Relaxed structures: SnPbI4

In SnPbI4, every I atom was replaced by Cl or Br. Each began in the structure of SnPbI4, and the atoms and the lattice relaxed within its symmetry.

SnPbI4 (P2/m), relaxed in rev-vdW-DF2 (Quantum ESPRESSO):
{"group": "P2/m", "cell": {"a": 7.039, "b": 4.539, "c": 7.863, "beta": 90.01}, "sites": [["I", "2m", 0.2693, 0, 0.6706], ["I", "2n", 0.2661, 0.5, 0.1628], ["Pb", "1f", 0, 0.5, 0.5], ["Sn", "1a", 0, 0, 0]]}
